Relaxed structures: LaPO4

In LaPO4, one O atom in 16 (site 2 of 4) was replaced by N, F or Cl. All runs used one cell of 24 atoms, in which the atoms and the lattice relaxed.

LaPO4 (P21/c), relaxed in HSE06:
{"group": "P2_1/c", "cell": {"a": 6.497, "b": 7.103, "c": 8.274, "beta": 126.01}, "sites": [["La", "4e", 0.1861, 0.159, 0.2847], ["O", "4e", 0.1165, 0.6715, 0.619], ["O", "4e", 0.1925, 0.5071, 0.2502], ["O", "4e", 0.3317, 0.604, 0.029], ["O", "4e", 0.4222, 0.2135, 0.1297], ["P", "4e", 0.3061, 0.6621, 0.1955]]}

LaPO4 (P21/c), relaxed in HISS:
{"group": "P2_1/c", "cell": {"a": 6.491, "b": 7.073, "c": 8.254, "beta": 126.24}, "sites": [["La", "4e", 0.1841, 0.1592, 0.2835], ["O", "4e", 0.1168, 0.6712, 0.6192], ["O", "4e", 0.1941, 0.5076, 0.2498], ["O", "4e", 0.3297, 0.6056, 0.028], ["O", "4e", 0.4225, 0.2145, 0.1301], ["P", "4e", 0.3063, 0.6628, 0.1952]]}

N substituting for O (site 2 of 4) in LaPO4 (P21/c), 1 in 16, spin-polarized, relaxed in HSE06:
24
Lattice="-6.5344 -0.0045 -0.0145 -1.5898 0 -6.6823 -0.0048 -7.1442 0.0012" pbc="T T T"
O -6.078 -2.814 -6.509
O -7.916 -1.223 -5.963
O -6 -5.637 -5.848
P -7.071 -2.397 -5.413
La -3.886 -2.432 -5.221
O -4.101 -7.1 -5.001
N -1.596 -3.552 -4.97
La -1.796 -6.046 -4.793
P -5.117 -6 -4.654
O -6.205 -2.049 -4.206
O -4.283 -4.813 -4.116
O -6.118 -6.433 -3.568
O -2.046 -0.754 -3.149
O -3.892 -2.34 -2.551
O -1.94 -5.071 -2.478
P -3.033 -1.156 -2.037
La -6.35 -1.124 -1.908
O -6.542 -3.624 -1.67
O -4.037 -0.048 -1.691
La -4.239 -4.708 -1.447
P -1.02 -4.72 -1.305
O -2.123 -1.517 -0.861
O -6.707 -5.921 -0.822
O -1.987 -4.307 -0.179

N substituting for O (site 2 of 4) in LaPO4 (P21/c), 1 in 16, spin-polarized, relaxed in PBEsol:
24
Lattice="-6.4976 0.0012 0.0026 -1.5635 -0.0021 -6.6402 0.0014 -7.0986 -0.0025" pbc="T T T"
O -6.007 -2.771 -6.48
O -7.873 -1.196 -5.912
O -5.976 -5.585 -5.816
P -7.018 -2.384 -5.368
La -3.825 -2.415 -5.166
O -4.068 -7.064 -4.971
N -1.571 -3.541 -4.933
La -1.79 -5.996 -4.781
P -5.083 -5.95 -4.617
O -6.139 -2.035 -4.153
O -4.231 -4.761 -4.08
O -6.089 -6.372 -3.516
O -2.013 -0.762 -3.148
O -1.945 -5.036 -2.473
O -3.879 -2.339 -2.531
P -3 -1.154 -2.019
La -6.291 -1.116 -1.871
O -6.491 -3.585 -1.651
O -4.004 -0.033 -1.663
La -4.222 -4.673 -1.438
P -1.007 -4.697 -1.298
O -6.644 -5.901 -0.808
O -2.079 -1.522 -0.841
O -1.97 -4.305 -0.144

N substituting for O (site 2 of 4) in LaPO4 (P21/c), 1 in 16, spin-polarized, relaxed in r2SCAN:
24
Lattice="-6.5433 -0.0007 0.0116 -1.5652 -0.0004 -6.6671 -0.0007 -7.1357 -0.0003" pbc="T T T"
O -6.063 -2.783 -6.493
O -7.906 -1.206 -5.918
O -6.002 -5.62 -5.824
P -7.05 -2.383 -5.378
La -3.846 -2.422 -5.184
O -4.105 -7.088 -4.98
N -1.554 -3.543 -4.947
La -1.798 -6.028 -4.795
P -5.115 -5.979 -4.629
O -6.176 -2.034 -4.173
O -4.269 -4.79 -4.102
O -6.107 -6.396 -3.524
O -2.041 -0.775 -3.155
O -1.951 -5.074 -2.469
O -3.887 -2.351 -2.528
P -3.017 -1.165 -2.024
La -6.332 -1.126 -1.87
O -4.016 -0.049 -1.671
O -6.558 -3.62 -1.648
La -4.255 -4.706 -1.441
P -1.022 -4.726 -1.3
O -6.708 -5.925 -0.802
O -2.101 -1.526 -0.85
O -1.974 -4.326 -0.152

N substituting for O (site 2 of 4) in LaPO4 (P21/c), 1 in 16, spin-polarized, relaxed in HISS:
24
Lattice="-6.5256 -0.0045 -0.0074 -1.5805 0.0013 -6.6475 -0.0049 -7.116 0.0025" pbc="T T T"
O -6.074 -2.793 -6.475
O -7.897 -1.213 -5.918
O -5.987 -5.612 -5.809
P -7.05 -2.378 -5.376
La -3.871 -2.422 -5.187
O -4.1 -7.067 -4.967
N -1.573 -3.532 -4.941
La -1.795 -6.024 -4.772
P -5.107 -5.97 -4.624
O -6.184 -2.027 -4.182
O -4.273 -4.789 -4.097
O -6.095 -6.392 -3.534
O -2.047 -0.766 -3.138
O -1.936 -5.063 -2.461
O -3.882 -2.335 -2.529
P -3.023 -1.158 -2.025
La -6.331 -1.121 -1.886
O -6.548 -3.613 -1.653
O -4.018 -0.052 -1.684
La -4.241 -4.691 -1.443
P -1.024 -4.706 -1.297
O -2.118 -1.516 -0.857
O -6.701 -5.897 -0.808
O -1.983 -4.298 -0.175

F substituting for O (site 2 of 4) in LaPO4 (P21/c), 1 in 16, spin-polarized, relaxed in HSE06:
24
Lattice="-6.6363 -0.1609 0.0655 -1.5339 -0.131 -6.682 -0.1754 -7.1253 -0.0991" pbc="T T T"
O -6.097 -2.947 -6.546
O -6.241 -5.736 -5.897
O -8.006 -1.461 -5.868
P -6.981 -2.466 -5.426
La -3.872 -2.704 -5.166
O -4.402 -7.272 -5.051
F -1.262 -3.539 -5.087
La -2.208 -6.018 -4.834
P -5.445 -6.203 -4.681
O -6.178 -2.221 -4.188
O -4.624 -5.049 -4.04
O -6.509 -6.68 -3.681
O -2.102 -0.867 -3.151
O -2.1 -5.042 -2.487
O -3.915 -2.495 -2.521
P -3.07 -1.294 -2.021
La -6.474 -1.282 -1.87
O -4.088 -0.192 -1.674
O -6.729 -3.817 -1.62
La -4.396 -4.851 -1.463
P -1.1 -4.775 -1.357
O -6.887 -6.167 -0.929
O -2.134 -1.626 -0.857
O -1.962 -4.461 -0.108

F substituting for O (site 2 of 4) in LaPO4 (P21/c), 1 in 16, spin-polarized, relaxed in PBEsol:
24
Lattice="-6.5759 -0.0909 0.0548 -1.5302 -0.0862 -6.6406 -0.0991 -7.1045 -0.0683" pbc="T T T"
O -6.063 -2.839 -6.508
O -6.178 -5.632 -5.824
O -1.404 -1.258 -5.849
P -6.939 -2.37 -5.367
La -3.823 -2.563 -5.144
O -4.292 -7.19 -5.046
F -1.332 -3.512 -4.989
La -2.045 -6.037 -4.82
P -5.3 -6.082 -4.642
O -4.421 -4.921 -4.069
O -6.111 -2.13 -4.134
O -6.32 -6.534 -3.57
O -2.062 -0.862 -3.171
O -2.029 -5.039 -2.494
O -3.893 -2.456 -2.515
P -3.027 -1.256 -2.015
La -6.367 -1.22 -1.839
O -4.034 -0.138 -1.654
O -6.616 -3.728 -1.617
La -4.311 -4.785 -1.464
P -1.059 -4.752 -1.329
O -6.792 -6.077 -0.845
O -2.087 -1.6 -0.843
O -1.955 -4.399 -0.102

F substituting for O (site 2 of 4) in LaPO4 (P21/c), 1 in 16, spin-polarized, relaxed in r2SCAN:
24
Lattice="-6.6288 -0.1315 0.081 -1.5164 -0.1092 -6.671 -0.1435 -7.1193 -0.0827" pbc="T T T"
O -6.083 -2.875 -6.52
O -6.232 -5.69 -5.85
O -1.363 -1.275 -5.882
P -6.954 -2.418 -5.381
F -1.26 -3.53 -5.062
La -3.809 -2.637 -5.133
O -4.379 -7.24 -5.049
La -2.132 -6.024 -4.851
P -5.397 -6.152 -4.652
O -6.147 -2.191 -4.142
O -4.554 -4.994 -4.044
O -6.433 -6.62 -3.614
O -2.096 -0.894 -3.17
O -2.067 -5.034 -2.503
O -3.909 -2.485 -2.487
P -3.046 -1.283 -2.009
La -6.427 -1.26 -1.832
O -4.055 -0.169 -1.661
O -6.706 -3.78 -1.591
La -4.366 -4.824 -1.452
P -1.091 -4.766 -1.35
O -6.879 -6.132 -0.875
O -2.105 -1.605 -0.844
O -1.977 -4.438 -0.117

F substituting for O (site 2 of 4) in LaPO4 (P21/c), 1 in 16, spin-polarized, relaxed in HISS:
24
Lattice="-6.6209 -0.1625 0.0708 -1.5248 -0.1304 -6.6575 -0.1775 -7.0898 -0.0981" pbc="T T T"
O -6.089 -2.919 -6.526
O -6.228 -5.706 -5.861
O -7.988 -1.456 -5.835
P -6.962 -2.452 -5.404
F -1.244 -3.526 -5.082
La -3.85 -2.694 -5.141
O -4.398 -7.232 -5.023
La -2.195 -5.983 -4.818
P -5.433 -6.17 -4.654
O -6.163 -2.212 -4.174
O -4.619 -5.02 -4.02
O -6.487 -6.644 -3.656
O -2.102 -0.876 -3.144
O -2.088 -5.026 -2.475
O -3.908 -2.485 -2.504
P -3.059 -1.292 -2.014
La -6.445 -1.286 -1.854
O -4.068 -0.194 -1.669
O -6.724 -3.799 -1.605
La -4.388 -4.825 -1.456
P -1.099 -4.754 -1.351
O -6.869 -6.134 -0.914
O -2.129 -1.624 -0.857
O -1.962 -4.445 -0.112

Cl substituting for O (site 2 of 4) in LaPO4 (P21/c), 1 in 16, spin-polarized, relaxed in HSE06 (doubtful: two programs disagree under PBEsol):
24
Lattice="-6.4782 -0.3497 -0.0523 -1.6178 0.406 -6.6084 -0.3816 -8.1915 0.5286" pbc="T T T"
O -3.965 -4.699 -6.178
O -7.849 -1.162 -6.099
P -7.032 -2.4 -5.64
La -3.85 -2.304 -5.426
O -4.1 0.162 -5.172
O -6.333 -6.349 -5.134
O -6.111 -2.112 -4.446
La -2.249 -6.756 -4.157
P -5.458 -6.992 -4.057
Cl -1.903 -3.898 -3.978
O -4.564 -6.005 -3.292
O -2.02 -0.511 -3.158
O -6.482 -7.619 -3.085
O -4.007 -2.048 -2.887
P -3.024 -1.119 -2.154
La -6.258 -1.233 -2.069
O -2.286 -5.988 -1.813
O -2.109 -1.791 -1.115
O -4.34 -8.261 -0.994
O -6.787 -4.911 -1.02
La -4.543 -5.828 -0.771
P -1.362 -5.611 -0.651
O -4.484 -3.311 -0.152
O -0.616 -6.878 -0.137

Cl substituting for O (site 2 of 4) in LaPO4 (P21/c), 1 in 16, spin-polarized, relaxed in PBEsol (doubtful: it relaxed to a cell whose proportions differ from the given one's by over 8%):
24
Lattice="-6.4828 -0.2017 -0.0011 -1.5659 0.2237 -6.6265 -0.2276 -7.6497 0.3029" pbc="T T T"
O -3.597 -4.514 -6.343
O -7.952 -1.323 -6.011
P -6.961 -2.475 -5.599
La -3.827 -2.219 -5.37
O -6.208 -5.754 -5.327
O -4.345 -7.464 -4.917
La -2.086 -6.358 -4.43
O -6.065 -2.053 -4.401
P -5.313 -6.433 -4.267
Cl -1.831 -3.602 -3.88
O -4.377 -5.462 -3.515
O -6.332 -7.077 -3.289
O -2.095 -0.578 -3.224
O -4.057 -2.116 -2.795
P -3.06 -1.13 -2.135
O -2.121 -5.634 -1.995
La -6.284 -1.277 -2.027
O -3.996 -0.065 -1.508
O -6.586 -4.34 -1.315
O -2.079 -1.725 -1.094
La -4.36 -5.317 -1.021
P -1.124 -5.214 -0.898
O -6.788 -6.659 -0.41
O -4.355 -2.944 -0.129

Cl substituting for O (site 2 of 4) in LaPO4 (P21/c), 1 in 16, spin-polarized, relaxed in r2SCAN (doubtful: it relaxed to a cell whose proportions differ from the given one's by over 8%):
24
Lattice="-6.5339 -0.2021 0.0143 -1.5623 0.2158 -6.6637 -0.2299 -7.6706 0.2954" pbc="T T T"
O -3.577 -4.543 -6.377
O -7.99 -1.348 -6.032
P -6.982 -2.472 -5.633
O -6.234 -5.783 -5.357
La -3.832 -2.231 -5.388
O -4.386 -7.484 -4.933
La -2.1 -6.368 -4.46
O -6.102 -2.057 -4.437
P -5.35 -6.453 -4.294
Cl -1.821 -3.61 -3.88
O -4.422 -5.477 -3.55
O -6.36 -7.091 -3.312
O -2.133 -0.586 -3.238
O -4.074 -2.122 -2.791
P -3.083 -1.135 -2.142
O -2.127 -5.661 -1.984
La -6.336 -1.295 -2.033
O -4.01 -0.073 -1.517
O -6.648 -4.375 -1.305
O -2.105 -1.724 -1.106
La -4.392 -5.332 -1.038
P -1.13 -5.241 -0.899
O -6.852 -6.684 -0.404
O -4.401 -2.941 -0.123

Cl substituting for O (site 2 of 4) in LaPO4 (P21/c), 1 in 16, spin-polarized, relaxed in HISS:
24
Lattice="-6.492 -0.3081 -0.0186 -1.586 0.3406 -6.6016 -0.3432 -7.9827 0.4523" pbc="T T T"
O -3.817 -4.651 -6.21
O -7.937 -1.317 -6.028
P -6.979 -2.456 -5.624
La -3.819 -2.248 -5.4
O -6.302 -6.121 -5.165
O -4.458 -7.796 -4.72
O -6.101 -2.101 -4.431
La -2.209 -6.586 -4.233
P -5.429 -6.779 -4.107
Cl -1.897 -3.767 -3.891
O -4.53 -5.815 -3.339
O -2.055 -0.518 -3.168
O -6.44 -7.425 -3.149
O -4.028 -2.027 -2.859
P -3.038 -1.108 -2.145
La -6.281 -1.26 -2.044
O -2.221 -5.854 -1.857
O -6.733 -4.743 -1.069
O -2.106 -1.76 -1.123
O -4.3 -8.049 -1.049
La -4.477 -5.639 -0.843
P -1.283 -5.481 -0.719
O -0.531 -6.741 -0.226
O -4.427 -3.144 -0.163
